Relaxed structures: TiNb2

Biaxial strain was applied to TiNb2 in the (100) plane. Positive strain is tensile. The atoms and the rest of the lattice relaxed, so that the only stress is the imposed one.

TiNb2 (Cmcm), -2% biaxial strain in the (100) plane, relaxed in r2SCAN:
{"group": "Cmcm", "cell": {"a": 3.423, "b": 12.833, "c": 4.744}, "sites": [["Nb", "4c", 0, 0.246, 0.25], ["Nb", "4c", 0, 0.4166, 0.75], ["Ti", "4c", 0, 0.0828, 0.75]]}

TiNb2 (Cmcm), -2% biaxial strain in the (100) plane, relaxed in PBEsol:
{"group": "Cmcm", "cell": {"a": 3.378, "b": 12.799, "c": 4.664}, "sites": [["Nb", "4c", 0, 0.2464, 0.25], ["Nb", "4c", 0, 0.4171, 0.75], ["Ti", "4c", 0, 0.0828, 0.75]]}

TiNb2 (Cmcm), -2% biaxial strain in the (100) plane, relaxed in HSE06:
{"group": "Cmcm", "cell": {"a": 3.405, "b": 12.71, "c": 4.777}, "sites": [["Nb", "4c", 0, 0.2456, 0.25], ["Nb", "4c", 0, 0.4154, 0.75], ["Ti", "4c", 0, 0.0818, 0.75]]}

TiNb2 (Cmcm), -1% biaxial strain in the (100) plane, relaxed in r2SCAN:
{"group": "Cmcm", "cell": {"a": 3.382, "b": 12.964, "c": 4.792}, "sites": [["Nb", "4c", 0, 0.2456, 0.25], ["Nb", "4c", 0, 0.4161, 0.75], ["Ti", "4c", 0, 0.0829, 0.75]]}

TiNb2 (Cmcm), -1% biaxial strain in the (100) plane, relaxed in PBEsol:
{"group": "Cmcm", "cell": {"a": 3.339, "b": 12.93, "c": 4.711}, "sites": [["Nb", "4c", 0, 0.2461, 0.25], ["Nb", "4c", 0, 0.4167, 0.75], ["Ti", "4c", 0, 0.083, 0.75]]}

TiNb2 (Cmcm), -1% biaxial strain in the (100) plane, relaxed in HSE06:
{"group": "Cmcm", "cell": {"a": 3.357, "b": 12.84, "c": 4.826}, "sites": [["Nb", "4c", 0, 0.2454, 0.25], ["Nb", "4c", 0, 0.415, 0.75], ["Ti", "4c", 0, 0.082, 0.75]]}

TiNb2 (Cmcm), +1% biaxial strain in the (100) plane, relaxed in r2SCAN:
{"group": "Cmcm", "cell": {"a": 3.303, "b": 13.226, "c": 4.889}, "sites": [["Nb", "4c", 0, 0.2451, 0.25], ["Nb", "4c", 0, 0.4152, 0.75], ["Ti", "4c", 0, 0.0831, 0.75]]}

TiNb2 (Cmcm), +1% biaxial strain in the (100) plane, relaxed in PBEsol:
{"group": "Cmcm", "cell": {"a": 3.263, "b": 13.191, "c": 4.807}, "sites": [["Nb", "4c", 0, 0.2459, 0.25], ["Nb", "4c", 0, 0.4161, 0.75], ["Ti", "4c", 0, 0.0835, 0.75]]}

TiNb2 (Cmcm), +1% biaxial strain in the (100) plane, relaxed in HSE06:
{"group": "Cmcm", "cell": {"a": 3.287, "b": 13.099, "c": 4.923}, "sites": [["Nb", "4c", 0, 0.2448, 0.25], ["Nb", "4c", 0, 0.4137, 0.75], ["Ti", "4c", 0, 0.0821, 0.75]]}

TiNb2 (Cmcm), +2% biaxial strain in the (100) plane, relaxed in r2SCAN:
{"group": "Cmcm", "cell": {"a": 3.266, "b": 13.356, "c": 4.937}, "sites": [["Nb", "4c", 0, 0.2451, 0.25], ["Nb", "4c", 0, 0.4147, 0.75], ["Ti", "4c", 0, 0.0832, 0.75]]}

TiNb2 (Cmcm), +2% biaxial strain in the (100) plane, relaxed in PBEsol:
{"group": "Cmcm", "cell": {"a": 3.223, "b": 13.322, "c": 4.854}, "sites": [["Nb", "4c", 0, 0.246, 0.25], ["Nb", "4c", 0, 0.4157, 0.75], ["Ti", "4c", 0, 0.0837, 0.75]]}

TiNb2 (Cmcm), +2% biaxial strain in the (100) plane, relaxed in HSE06:
{"group": "Cmcm", "cell": {"a": 3.252, "b": 13.229, "c": 4.972}, "sites": [["Nb", "4c", 0, 0.2445, 0.25], ["Nb", "4c", 0, 0.4132, 0.75], ["Ti", "4c", 0, 0.0822, 0.75]]}

TiNb2 (Cmcm), +2% biaxial strain in the (100) plane, other dimensions held, relaxed in r2SCAN:
{"group": "Cmcm", "cell": {"a": 3.342, "b": 13.356, "c": 4.937}, "sites": [["Nb", "4c", 0, 0.2448, 0.25], ["Nb", "4c", 0, 0.4144, 0.75], ["Ti", "4c", 0, 0.083, 0.75]]}

TiNb2 (Cmcm), +2% biaxial strain in the (100) plane, other dimensions held, relaxed in PBEsol:
{"group": "Cmcm", "cell": {"a": 3.301, "b": 13.322, "c": 4.854}, "sites": [["Nb", "4c", 0, 0.2454, 0.25], ["Nb", "4c", 0, 0.4153, 0.75], ["Ti", "4c", 0, 0.0835, 0.75]]}

TiNb2 (Cmcm), +2% biaxial strain in the (100) plane, other dimensions held, relaxed in HSE06:
{"group": "Cmcm", "cell": {"a": 3.323, "b": 13.229, "c": 4.972}, "sites": [["Nb", "4c", 0, 0.2446, 0.25], ["Nb", "4c", 0, 0.4131, 0.75], ["Ti", "4c", 0, 0.0821, 0.75]]}
